Relaxed structures: Y3Au2Ga

Films of Y3Au2Ga with (110) faces were cut to different thicknesses. Each has the bulk's composition, and bare surfaces. The in-plane lattice was held at the bulk's, and all atoms relaxed.

The (110) surface of Y3Au2Ga (P4/mmm), 5.0 Å film, relaxed in r2SCAN:
12
Lattice="10.7954 0 0 0 5.0545 0 0 0 15.5003" pbc="T T F"
Ga 5.398 0 6.396
Y 3.665 2.527 6.432
Y 7.13 2.527 6.432
Y 0 2.527 6.517
Au 1.871 0 6.777
Au 8.925 0 6.777
Au 1.871 2.527 8.723
Au 8.925 2.527 8.723
Y 0 0 8.983
Y 3.665 0 9.069
Y 7.13 0 9.069
Ga 5.398 2.527 9.104

The (110) surface of Y3Au2Ga (P4/mmm), 5.0 Å film, relaxed in PBEsol:
12
Lattice="10.6907 0 0 0 4.9997 0 0 0 15.5003" pbc="T T F"
Y 3.577 2.5 6.423
Y 7.114 2.5 6.423
Y 0 2.5 6.493
Ga 5.345 0 6.575
Au 1.834 0 6.795
Au 8.857 0 6.795
Au 1.834 2.5 8.705
Au 8.857 2.5 8.705
Ga 5.345 2.5 8.926
Y 0 0 9.007
Y 3.577 0 9.078
Y 7.114 0 9.078

The (110) surface of Y3Au2Ga (P4/mmm), 7.5 Å film, relaxed in r2SCAN:
18
Lattice="10.7954 0 0 0 5.0545 0 0 0 18.0006" pbc="T T F"
Ga 5.398 0 6.414
Y 0 2.527 6.496
Y 3.6 2.527 6.459
Y 7.195 2.527 6.459
Au 1.843 0 6.696
Au 8.953 0 6.696
Y 0 0 9
Y 3.602 0 9
Y 7.193 0 9
Au 1.849 2.527 9
Ga 5.398 2.527 9
Au 8.946 2.527 9
Au 1.843 0 11.304
Au 8.953 0 11.304
Y 0 2.527 11.504
Y 3.6 2.527 11.542
Y 7.195 2.527 11.542
Ga 5.398 0 11.586

The (110) surface of Y3Au2Ga (P4/mmm), 7.5 Å film, relaxed in PBEsol:
18
Lattice="10.6907 0 0 0 4.9997 0 0 0 18.0006" pbc="T T F"
Ga 5.345 0 6.444
Y 0 2.5 6.512
Y 3.562 2.5 6.486
Y 7.129 2.5 6.486
Au 1.824 0 6.721
Au 8.866 0 6.721
Y 0 0 9
Y 3.577 0 9
Y 7.114 0 9
Au 1.845 2.5 9
Ga 5.345 2.5 9
Au 8.846 2.5 9
Au 1.824 0 11.28
Au 8.866 0 11.28
Y 0 2.5 11.488
Y 3.562 2.5 11.515
Y 7.129 2.5 11.515
Ga 5.345 0 11.556

The (110) surface of Y3Au2Ga (P4/mmm), 10.0 Å film, relaxed in r2SCAN:
24
Lattice="10.7954 0 0 0 5.0545 0 0 0 20.5008" pbc="T T F"
Ga 5.398 0 6.391
Y 3.6 2.527 6.443
Y 7.195 2.527 6.443
Y 0 2.527 6.455
Au 1.831 0 6.681
Au 8.964 0 6.681
Au 1.859 2.527 8.872
Ga 5.398 2.527 8.939
Au 8.937 2.527 8.872
Y 0 0 8.998
Y 3.587 0 9.026
Y 7.209 0 9.026
Y 0 2.527 11.503
Y 3.587 2.527 11.475
Y 7.209 2.527 11.475
Au 1.859 0 11.629
Ga 5.398 0 11.562
Au 8.937 0 11.629
Au 1.831 2.527 13.82
Au 8.964 2.527 13.82
Y 0 0 14.046
Y 3.6 0 14.058
Y 7.195 0 14.058
Ga 5.398 2.527 14.11

The (110) surface of Y3Au2Ga (P4/mmm), 10.0 Å film, relaxed in PBEsol:
24
Lattice="10.6907 0 0 0 4.9997 0 0 0 20.5008" pbc="T T F"
Ga 5.345 0 6.456
Y 0 2.5 6.495
Y 3.559 2.5 6.469
Y 7.132 2.5 6.469
Au 1.814 0 6.732
Au 8.877 0 6.732
Au 1.855 2.5 8.876
Ga 5.345 2.5 8.928
Au 8.836 2.5 8.876
Y 0 0 9.025
Y 3.562 0 9.049
Y 7.129 0 9.049
Y 0 2.5 11.476
Y 3.562 2.5 11.452
Y 7.129 2.5 11.452
Au 1.855 0 11.625
Ga 5.345 0 11.573
Au 8.836 0 11.625
Au 1.814 2.5 13.769
Au 8.877 2.5 13.769
Y 0 0 14.006
Y 3.559 0 14.032
Y 7.132 0 14.032
Ga 5.345 2.5 14.045
